MgNi2AgGe2 (Pmn21)

The starting structure is that of MgNiGe (Pnma), with half of the Mg replaced by Ag in one ordered arrangement.

Method
Structure relaxed by PBE in the program VASP. Relaxed separately: the machine-learned potential PET-OMat-S.

Computing times, on virtual CPUs of a shared server
Method | k-points | One run
PBE (VASP) | 8×5×5 | 4.5 min on 2 CPUs
PET-OMat-S | n/a | under 1 s on 1 CPU
One run is the wall time to compute the 12-atom cell from scratch, at fixed geometry with those k-points, plus any analysis of its bands, orbitals and charges, which differs between methods.

The density of states is a broadened average over interpolated bands, and can be 20% or more from the value at the Fermi level itself. The properties listed below are for a state with no moment on Ni.

Structure
The crystal is orthorhombic (Pmn21). Its primitive cell in fractional coordinates:
a, b, c = 4.048, 6.637, 6.852 Å; α, β, γ = 90°, 90°, 90°
Mg 0.5 0.7414 0.6748
Mg 0 0.2586 0.1748
Ni 0.5 0.3897 0.4483
Ni 0.5 0.8961 0.0468
Ni 0 0.1039 0.5468
Ni 0 0.6103 0.9483
Ge 0.5 0.5455 0.1282
Ge 0.5 0.038 0.3716
Ge 0 0.962 0.8716
Ge 0 0.4545 0.6282
Ag 0.5 0.2479 0.8304
Ag 0 0.7521 0.3304

Properties
Property | PBE | PET-OMat-S
Formation energy (eV/atom) | −0.223 | −0.219
Volume per atom (Å³) | 15.34 | 15.33
Bulk modulus (GPa) | n/a | 102
Density of states within 0.4 eV of E_F (states/eV per atom) | 0.41 | n/a

It has no band gap in PBE.

Stability
At 0 K, PET-OMat-S finds no imaginary vibration in a supercell of 24 atoms.